Relaxed structures: Li5NCl2

In Li5NCl2, a fraction x of the N atoms was replaced by P. Every composition used one cell of 16 atoms with 2 of these sites, and the atoms and the lattice relaxed.

Li5NCl2 (P2/m), relaxed in PBE (VASP):
{"group": "P2/m", "cell": {"a": 6.738, "b": 3.649, "c": 9.212, "beta": 95.09}, "sites": [["Cl", "1a", 0, 0, 0], ["Cl", "1e", 0.5, 0.5, 0], ["Cl", "2n", 0.163, 0.5, 0.6592], ["Li", "2m", 0.0431, 0, 0.2547], ["Li", "2m", 0.3256, 0, 0.1087], ["Li", "2m", 0.3718, 0, 0.5635], ["Li", "2n", 0.222, 0.5, 0.3989], ["Li", "2n", 0.4755, 0.5, 0.2676], ["N", "2m", 0.3396, 0, 0.3326]]}
